Relaxed structures: Ta2Hf5

In Ta2Hf5, every Hf atom was replaced by Zr, Mo or W. Each began in the structure of Ta2Hf5, and the atoms and the lattice relaxed within its symmetry.

Ta2Hf5 (I4/mmm), relaxed in r2SCAN-L (VASP):
{"group": "I4/mmm", "cell": {"a": 3.299, "c": 27.33}, "sites": [["Hf", "2a", 0, 0, 0], ["Hf", "4e", 0, 0, 0.1544], ["Hf", "4e", 0, 0, 0.4225], ["Ta", "4e", 0, 0, 0.2776]]}

Ta2Hf5 (I4/mmm), relaxed in HISS (our DFT code):
{"group": "I4/mmm", "cell": {"a": 3.326, "c": 27.461}, "sites": [["Hf", "2a", 0, 0, 0], ["Hf", "4e", 0, 0, 0.1554], ["Hf", "4e", 0, 0, 0.4219], ["Ta", "4e", 0, 0, 0.2755]]}

Ta2Zr5 (I4/mmm), relaxed in PBEsol (our DFT code):
{"group": "I4/mmm", "cell": {"a": 3.301, "c": 26.852}, "sites": [["Ta", "4e", 0, 0, 0.2776], ["Zr", "2a", 0, 0, 0], ["Zr", "4e", 0, 0, 0.1538], ["Zr", "4e", 0, 0, 0.4232]]}

Ta2Zr5 (I4/mmm), relaxed in r2SCAN-L (VASP):
{"group": "I4/mmm", "cell": {"a": 3.337, "c": 27.522}, "sites": [["Ta", "4e", 0, 0, 0.2769], ["Zr", "2a", 0, 0, 0], ["Zr", "4e", 0, 0, 0.1548], ["Zr", "4e", 0, 0, 0.4226]]}

Ta2Zr5 (I4/mmm), relaxed in HSE06 (our DFT code):
{"group": "I4/mmm", "cell": {"a": 3.327, "c": 27.698}, "sites": [["Ta", "4e", 0, 0, 0.276], ["Zr", "2a", 0, 0, 0], ["Zr", "4e", 0, 0, 0.1557], ["Zr", "4e", 0, 0, 0.4226]]}

Ta2Zr5 (I4/mmm), relaxed in HISS (our DFT code):
{"group": "I4/mmm", "cell": {"a": 3.343, "c": 27.731}, "sites": [["Ta", "4e", 0, 0, 0.2755], ["Zr", "2a", 0, 0, 0], ["Zr", "4e", 0, 0, 0.1562], ["Zr", "4e", 0, 0, 0.4221]]}

Ta2Mo5 (I4/mmm), relaxed in r2SCAN (our DFT code):
{"group": "I4/mmm", "cell": {"a": 3.182, "c": 22.46}, "sites": [["Mo", "2a", 0, 0, 0], ["Mo", "4e", 0, 0, 0.139], ["Mo", "4e", 0, 0, 0.43], ["Ta", "4e", 0, 0, 0.2889]]}

Ta2Mo5 (I4/mmm), relaxed in PBEsol (our DFT code):
{"group": "I4/mmm", "cell": {"a": 3.162, "c": 22.302}, "sites": [["Mo", "2a", 0, 0, 0], ["Mo", "4e", 0, 0, 0.1391], ["Mo", "4e", 0, 0, 0.4301], ["Ta", "4e", 0, 0, 0.2888]]}

Ta2Mo5 (I4/mmm), relaxed in r2SCAN-L (VASP):
{"group": "I4/mmm", "cell": {"a": 3.194, "c": 22.548}, "sites": [["Mo", "2a", 0, 0, 0], ["Mo", "4e", 0, 0, 0.1389], ["Mo", "4e", 0, 0, 0.4301], ["Ta", "4e", 0, 0, 0.2889]]}

Ta2Mo5 (I4/mmm), relaxed in HSE06 (our DFT code):
{"group": "I4/mmm", "cell": {"a": 3.169, "c": 22.438}, "sites": [["Mo", "2a", 0, 0, 0], ["Mo", "4e", 0, 0, 0.1381], ["Mo", "4e", 0, 0, 0.4303], ["Ta", "4e", 0, 0, 0.2893]]}

Ta2Mo5 (I4/mmm), relaxed in HISS (our DFT code):
{"group": "I4/mmm", "cell": {"a": 3.163, "c": 22.407}, "sites": [["Mo", "2a", 0, 0, 0], ["Mo", "4e", 0, 0, 0.1378], ["Mo", "4e", 0, 0, 0.4303], ["Ta", "4e", 0, 0, 0.2895]]}

Ta2W5 (I4/mmm), relaxed in r2SCAN (our DFT code):
{"group": "I4/mmm", "cell": {"a": 3.192, "c": 22.583}, "sites": [["Ta", "4e", 0, 0, 0.2883], ["W", "2a", 0, 0, 0], ["W", "4e", 0, 0, 0.1392], ["W", "4e", 0, 0, 0.43]]}

Ta2W5 (I4/mmm), relaxed in PBEsol (our DFT code):
{"group": "I4/mmm", "cell": {"a": 3.176, "c": 22.45}, "sites": [["Ta", "4e", 0, 0, 0.2881], ["W", "2a", 0, 0, 0], ["W", "4e", 0, 0, 0.1395], ["W", "4e", 0, 0, 0.4299]]}

Ta2W5 (I4/mmm), relaxed in r2SCAN-L (VASP):
{"group": "I4/mmm", "cell": {"a": 3.205, "c": 22.675}, "sites": [["Ta", "4e", 0, 0, 0.2883], ["W", "2a", 0, 0, 0], ["W", "4e", 0, 0, 0.1392], ["W", "4e", 0, 0, 0.43]]}

Ta2W5 (I4/mmm), relaxed in HSE06 (our DFT code):
{"group": "I4/mmm", "cell": {"a": 3.185, "c": 22.552}, "sites": [["Ta", "4e", 0, 0, 0.2885], ["W", "2a", 0, 0, 0], ["W", "4e", 0, 0, 0.1389], ["W", "4e", 0, 0, 0.4301]]}

Ta2W5 (I4/mmm), relaxed in HISS (our DFT code):
{"group": "I4/mmm", "cell": {"a": 3.176, "c": 22.579}, "sites": [["Ta", "4e", 0, 0, 0.2887], ["W", "2a", 0, 0, 0], ["W", "4e", 0, 0, 0.1385], ["W", "4e", 0, 0, 0.4302]]}
